Relaxed structures: Au2ZnGeS4

Hydrostatic pressure was applied to Au2ZnGeS4. The atoms and the lattice relaxed at each pressure.

Au2ZnGeS4 (I-42m), unstable to distortion according to a learned potential, relaxed in PBEsol (GPAW):
{"group": "I-42m", "cell": {"a": 5.375, "c": 11.581}, "sites": [["Au", "4d", 0, 0.5, 0.25], ["Ge", "2b", 0, 0, 0.5], ["S", "8i", 0.2438, 0.2438, 0.3861], ["Zn", "2a", 0, 0, 0]]}

Au2ZnGeS4 (I-42m), at 1.5 GPa, relaxed in PBEsol (GPAW) (doubtful):
{"group": "I-42m", "cell": {"a": 5.331, "c": 11.557}, "sites": [["Au", "4d", 0, 0.5, 0.25], ["Ge", "2b", 0, 0, 0.5], ["S", "8i", 0.2443, 0.2443, 0.3863], ["Zn", "2a", 0, 0, 0]]}

Au2ZnGeS4 (I-42m), at 3 GPa, relaxed in PBEsol (GPAW) (doubtful):
{"group": "I-42m", "cell": {"a": 5.289, "c": 11.542}, "sites": [["Au", "4d", 0, 0.5, 0.25], ["Ge", "2b", 0, 0, 0.5], ["S", "8i", 0.2447, 0.2447, 0.3864], ["Zn", "2a", 0, 0, 0]]}

Au2ZnGeS4 (I-42m), at 4.5 GPa, relaxed in PBEsol (GPAW) (doubtful):
{"group": "I-42m", "cell": {"a": 5.248, "c": 11.536}, "sites": [["Au", "4d", 0, 0.5, 0.25], ["Ge", "2b", 0, 0, 0.5], ["S", "8i", 0.2452, 0.2452, 0.3865], ["Zn", "2a", 0, 0, 0]]}

Au2ZnGeS4 (I-42m), at 6 GPa, relaxed in PBEsol (GPAW) (doubtful):
{"group": "I-42m", "cell": {"a": 5.208, "c": 11.538}, "sites": [["Au", "4d", 0, 0.5, 0.25], ["Ge", "2b", 0, 0, 0.5], ["S", "8i", 0.2455, 0.2455, 0.3866], ["Zn", "2a", 0, 0, 0]]}
